Computed properties of BaPt2CuAgAu (Cccm)

BaPt2CuAgAu was modelled from BaPt2Au3 (P6/mmm) by replacing 66.7% of the Au by Cu in an ordered pattern, then making a 1 + 1 superlattice of Cu and Ag (010) planes ({10-10} on the underlying hexagonal axes).

The geometry is from r2SCAN (our DFT code, 500 eV cutoff) under symmetry constraints. Values from the hybrid HSE06 (our DFT code), PBEsol (our DFT code) and the machine-learned potential PET-OMAD-S follow a separate relaxation.

Computing times, on virtual CPUs of a shared AMD EPYC server
Method | k-points | One run
r2SCAN (our DFT code) | 7×7×4 | 2.9 min on 1 CPU
r2SCAN (VASP) | 7×7×4 | not given
PBEsol (our DFT code) | 7×7×4 | 1.9 min on 1 CPU
r2SCAN+rVV10 (our DFT code) | 7×7×4 | 60 s on 2 CPUs
HSE06 (our DFT code) | 7×7×4 | 72 s on 12 CPUs
PET-OMAD-S | n/a | under 1 s on 1 CPU
One run is the wall time to compute the 12-atom cell from scratch, at fixed geometry with those k-points, plus any analysis of its bands, orbitals and charges, which differs between methods.

HSE06 tends to make a metal's bands too wide and its moments too large, so a GGA is often nearer to measurement. The density of states is a broadened average over interpolated bands, and can be 20% or more from the value at the Fermi level itself.

The crystal is orthorhombic (Cccm). Its primitive cell in POSCAR format:
BaPt2CuAgAu
1.0
2.7251 0 5.0133
2.7251 0 -5.0133
0 8.8099 0
Ba Pt Ag Cu Au
2 4 2 2 2
Direct
0 0 0
0 0 0.5
0.3172 0.6828 0
0.3172 0.6828 0.5
0.6828 0.3172 0
0.6828 0.3172 0.5
0.5 0.5 0.25
0.5 0.5 0.75
0 0.5 0.25
0.5 0 0.75
0 0.5 0.75
0.5 0 0.25

Formation energy (eV/atom): r2SCAN gives −0.382, HSE06 gives −0.395, PBEsol gives −0.314, PET-OMAD-S gives −0.286
Volume per atom (Å³): r2SCAN gives 20.06, HSE06 gives 20.23, PBEsol gives 19.41, PET-OMAD-S gives 19.42
Bulk modulus (GPa): PBEsol gives 112, PET-OMAD-S gives 106
Density of states within 0.4 eV of E_F (states/eV per atom): r2SCAN gives 0.35, HSE06 gives 0.25, PBEsol gives 0.41
Shear modulus (GPa): PBEsol gives 44, PET-OMAD-S gives 41
Debye temperature from elasticity (K): PBEsol gives 231, PET-OMAD-S gives 223

It has no band gap in r2SCAN. It has none in HSE06 either.

At 0 K, PBEsol finds no imaginary vibration at the zone centre.